Crystal record: MgBe4SSe4 (Imm2)

This crystal was built from CdZn4SSe4 (Imm2; itself made from CdZn4Se5 by substitution) by replacing Zn by Be, then replacing Cd by Mg.

How was it computed?
We optimised the atoms and lattice with plane-wave PBEsol, keeping the symmetry. We then ran the hybrid r2SCANh on the result. For comparison we relaxed it with the machine-learned potential PET-MAD-S 1.6.

Computing times, on virtual CPUs of a shared Intel Xeon (Granite Rapids) server
Method | k-points | One run
PBEsol | 6×6×6 | 84 s on 1 CPU
r2SCANh | 4×4×4 | 5.5 min on 2 CPUs
PET-MAD-S 1.6 | n/a | under 1 s on 1 CPU
One run is the wall time to compute the 10-atom cell from scratch, at fixed geometry with those k-points, plus any analysis of its bands, orbitals and charges, which differs between methods.

The formation energy's elemental references include the S8 molecule.

Where are the atoms?
data_MgBe4SSe4
_symmetry_space_group_name_H-M 'Imm2'
_symmetry_Int_Tables_number 44
_cell_length_a 3.66
_cell_length_b 3.68
_cell_length_c 26.588
_cell_angle_alpha 90
_cell_angle_beta 90
_cell_angle_gamma 90
loop_
_atom_site_label
_atom_site_fract_x
_atom_site_fract_y
_atom_site_fract_z
S1 0 0.5 0.4367
Be1 0 0 0.8944
Be2 0 0 0.2987
Be3 0 0 0.7032
Be4 0 0 0.1075
Se1 0 0.5 0.2511
Se2 0.5 0 0.1556
Se3 0 0.5 0.0605
Se4 0.5 0 0.3465
Mg1 0 0 0.4957

What does the calculation predict?
Property | Method and value
Band gap (eV) | PBEsol gives 2.32, r2SCANh gives 3.46
Formation energy (eV/atom) | PBEsol gives −0.900, PET-MAD-S 1.6 gives −1.059
Volume per atom (Å³) | PBEsol gives 17.91, PET-MAD-S 1.6 gives 18.22
Bulk modulus (GPa) | PBEsol gives 74, PET-MAD-S 1.6 gives 72

In PBEsol the gap is indirect; the valence edge is mainly Se p; the conduction edge is mainly Be s, S s and Se p.

What is known of its stability?
At 0 K, PBEsol finds no imaginary vibration at the zone centre.